Relaxed structures: W2MoO9

Biaxial strain was applied to W2MoO9 in the (100) plane. Positive strain is tensile. Indices refer to the conventional cell of the ordered crystal (Cmmm). On the hexagonal axes of the simpler crystal in which Mo and W aren't told apart, (100) is of the type {11-20}. The atoms and the rest of the lattice relaxed, so that the only stress is the imposed one.

W2MoO9 (Cmmm), unstable to distortion according to a learned potential, relaxed in PBE (VASP):
{"group": "Cmmm", "cell": {"a": 7.46, "b": 12.891, "c": 3.829}, "sites": [["Mo", "2b", 0, 0.5, 0], ["O", "2c", 0, 0.5, 0.5], ["O", "4f", 0.25, 0.25, 0.5], ["O", "4i", 0, 0.2142, 0], ["O", "8p", 0.1771, 0.3928, 0], ["W", "4e", 0.25, 0.25, 0]]}

W2MoO9 (Cmmm), -0.8% biaxial strain in the (100) plane, relaxed in PBE (VASP):
{"group": "Cmmm", "cell": {"a": 7.478, "b": 12.788, "c": 3.799}, "sites": [["Mo", "2b", 0, 0.5, 0], ["O", "2c", 0, 0.5, 0.5], ["O", "4f", 0.25, 0.25, 0.5], ["O", "4i", 0, 0.2141, 0], ["O", "8p", 0.1778, 0.3934, 0], ["W", "4e", 0.25, 0.25, 0]]}

W2MoO9 (Cmmm), +0.8% biaxial strain in the (100) plane, relaxed in PBE (VASP):
{"group": "Cmmm", "cell": {"a": 7.442, "b": 12.994, "c": 3.86}, "sites": [["Mo", "2b", 0, 0.5, 0], ["O", "2c", 0, 0.5, 0.5], ["O", "4f", 0.25, 0.25, 0.5], ["O", "4i", 0, 0.2143, 0], ["O", "8p", 0.1765, 0.3922, 0], ["W", "4e", 0.25, 0.25, 0]]}

W2MoO9 (Cmmm), +1.6% biaxial strain in the (100) plane, relaxed in PBE (VASP):
{"group": "Cmmm", "cell": {"a": 7.425, "b": 13.097, "c": 3.891}, "sites": [["Mo", "2b", 0, 0.5, 0], ["O", "2c", 0, 0.5, 0.5], ["O", "4f", 0.25, 0.25, 0.5], ["O", "4i", 0, 0.2145, 0], ["O", "8p", 0.1759, 0.3917, 0], ["W", "4e", 0.25, 0.25, 0]]}

W2MoO9 (Cmmm), +1.6% biaxial strain in the (100) plane, other dimensions held, relaxed in PBE (VASP):
{"group": "Cmmm", "cell": {"a": 7.46, "b": 13.097, "c": 3.891}, "sites": [["Mo", "2b", 0, 0.5, 0], ["O", "2c", 0, 0.5, 0.5], ["O", "4f", 0.25, 0.25, 0.5], ["O", "4i", 0, 0.2151, 0], ["O", "8p", 0.1755, 0.3917, 0], ["W", "4e", 0.25, 0.25, 0]]}
